Relaxed structures: PbSiN2

In PbSiN2, every Pb atom was replaced by Ge or Ba. Each began in the structure of PbSiN2, and the atoms and the lattice relaxed within its symmetry.

BaSiN2 (R3m), held on the lattice of PbSiN2, relaxed in PBE+D3(BJ) (VASP):
{"group": "R3m", "cell": {"a": 3.125, "c": 21.325}, "sites": [["Ba", "3a", 0, 0, 0.4984], ["N", "3a", 0, 0, 0.0904], ["N", "3a", 0, 0, 0.6493], ["Si", "3a", 0, 0, 0.0119]]}
